Relaxed structures: LaSc2Ni

In LaSc2Ni, every Sc atom was replaced by Ti, Zr or Hf. Each began in the structure of LaSc2Ni, and the atoms and the lattice relaxed within its symmetry.

LaSc2Ni (P4/mmm), relaxed in BEEF-vdW (VASP):
{"group": "P4/mmm", "cell": {"a": 3.301, "c": 8.467}, "sites": [["La", "1a", 0, 0, 0], ["Ni", "1b", 0, 0, 0.5], ["Sc", "2h", 0.5, 0.5, 0.3241]]}

LaSc2Ni (P4/mmm), relaxed in HSE06 (our DFT code):
{"group": "P4/mmm", "cell": {"a": 3.274, "c": 8.627}, "sites": [["La", "1a", 0, 0, 0], ["Ni", "1b", 0, 0, 0.5], ["Sc", "2h", 0.5, 0.5, 0.329]]}

LaTi2Ni (P4/mmm), unstable to distortion according to a learned potential, relaxed in PBEsol (our DFT code):
{"group": "P4/mmm", "cell": {"a": 3.118, "c": 7.437}, "sites": [["La", "1a", 0, 0, 0], ["Ni", "1b", 0, 0, 0.5], ["Ti", "2h", 0.5, 0.5, 0.3183]]}

LaTi2Ni (P4/mmm), unstable to distortion according to a learned potential, relaxed in BEEF-vdW (VASP):
{"group": "P4/mmm", "cell": {"a": 3.185, "c": 7.582}, "sites": [["La", "1a", 0, 0, 0], ["Ni", "1b", 0, 0, 0.5], ["Ti", "2h", 0.5, 0.5, 0.3202]]}

LaTi2Ni (P4/mmm), unstable to distortion according to a learned potential, relaxed in r2SCAN+rVV10 (our DFT code):
{"group": "P4/mmm", "cell": {"a": 3.137, "c": 7.535}, "sites": [["La", "1a", 0, 0, 0], ["Ni", "1b", 0, 0, 0.5], ["Ti", "2h", 0.5, 0.5, 0.3207]]}

LaTi2Ni (P4/mmm), unstable to distortion according to a learned potential, relaxed in HSE06 (our DFT code):
{"group": "P4/mmm", "cell": {"a": 3.155, "c": 7.564}, "sites": [["La", "1a", 0, 0, 0], ["Ni", "1b", 0, 0, 0.5], ["Ti", "2h", 0.5, 0.5, 0.3227]]}

LaZr2Ni (P4/mmm), unstable to distortion according to a learned potential, relaxed in PBEsol (our DFT code):
{"group": "P4/mmm", "cell": {"a": 3.26, "c": 7.888}, "sites": [["La", "1a", 0, 0, 0], ["Ni", "1b", 0, 0, 0.5], ["Zr", "2h", 0.5, 0.5, 0.3103]]}

LaZr2Ni (P4/mmm), unstable to distortion according to a learned potential, relaxed in BEEF-vdW (VASP):
{"group": "P4/mmm", "cell": {"a": 3.329, "c": 8.076}, "sites": [["La", "1a", 0, 0, 0], ["Ni", "1b", 0, 0, 0.5], ["Zr", "2h", 0.5, 0.5, 0.3123]]}

LaZr2Ni (P4/mmm), unstable to distortion according to a learned potential, relaxed in r2SCAN+rVV10 (our DFT code):
{"group": "P4/mmm", "cell": {"a": 3.286, "c": 8.004}, "sites": [["La", "1a", 0, 0, 0], ["Ni", "1b", 0, 0, 0.5], ["Zr", "2h", 0.5, 0.5, 0.3127]]}

LaZr2Ni (P4/mmm), unstable to distortion according to a learned potential, relaxed in HSE06 (our DFT code):
{"group": "P4/mmm", "cell": {"a": 3.31, "c": 7.987}, "sites": [["La", "1a", 0, 0, 0], ["Ni", "1b", 0, 0, 0.5], ["Zr", "2h", 0.5, 0.5, 0.3123]]}

LaHf2Ni (P4/mmm), relaxed in PBEsol (our DFT code):
{"group": "P4/mmm", "cell": {"a": 3.243, "c": 7.823}, "sites": [["Hf", "2h", 0.5, 0.5, 0.3114], ["La", "1a", 0, 0, 0], ["Ni", "1b", 0, 0, 0.5]]}

LaHf2Ni (P4/mmm), relaxed in BEEF-vdW (VASP):
{"group": "P4/mmm", "cell": {"a": 3.302, "c": 8.0}, "sites": [["Hf", "2h", 0.5, 0.5, 0.3128], ["La", "1a", 0, 0, 0], ["Ni", "1b", 0, 0, 0.5]]}

LaHf2Ni (P4/mmm), relaxed in r2SCAN+rVV10 (our DFT code):
{"group": "P4/mmm", "cell": {"a": 3.258, "c": 7.924}, "sites": [["Hf", "2h", 0.5, 0.5, 0.3135], ["La", "1a", 0, 0, 0], ["Ni", "1b", 0, 0, 0.5]]}

LaHf2Ni (P4/mmm), relaxed in HSE06 (our DFT code):
{"group": "P4/mmm", "cell": {"a": 3.29, "c": 8.025}, "sites": [["Hf", "2h", 0.5, 0.5, 0.3146], ["La", "1a", 0, 0, 0], ["Ni", "1b", 0, 0, 0.5]]}

LaTi2Ni (P4/mmm), held on the lattice of LaSc2Ni, relaxed in r2SCAN (our DFT code):
{"group": "P4/mmm", "cell": {"a": 3.257, "c": 8.608}, "sites": [["La", "1a", 0, 0, 0], ["Ni", "1b", 0, 0, 0.5], ["Ti", "2h", 0.5, 0.5, 0.3424]]}

LaTi2Ni (P4/mmm), held on the lattice of LaSc2Ni, relaxed in PBEsol (our DFT code):
{"group": "P4/mmm", "cell": {"a": 3.23, "c": 8.331}, "sites": [["La", "1a", 0, 0, 0], ["Ni", "1b", 0, 0, 0.5], ["Ti", "2h", 0.5, 0.5, 0.3375]]}

LaTi2Ni (P4/mmm), held on the lattice of LaSc2Ni, relaxed in BEEF-vdW (VASP):
{"group": "P4/mmm", "cell": {"a": 3.301, "c": 8.467}, "sites": [["La", "1a", 0, 0, 0], ["Ni", "1b", 0, 0, 0.5], ["Ti", "2h", 0.5, 0.5, 0.3373]]}

LaTi2Ni (P4/mmm), held on the lattice of LaSc2Ni, relaxed in r2SCAN+rVV10 (our DFT code):
{"group": "P4/mmm", "cell": {"a": 3.244, "c": 8.547}, "sites": [["La", "1a", 0, 0, 0], ["Ni", "1b", 0, 0, 0.5], ["Ti", "2h", 0.5, 0.5, 0.3407]]}

LaTi2Ni (P4/mmm), held on the lattice of LaSc2Ni, relaxed in HSE06 (our DFT code):
{"group": "P4/mmm", "cell": {"a": 3.275, "c": 8.625}, "sites": [["La", "1a", 0, 0, 0], ["Ni", "1b", 0, 0, 0.5], ["Ti", "2h", 0.5, 0.5, 0.3487]]}
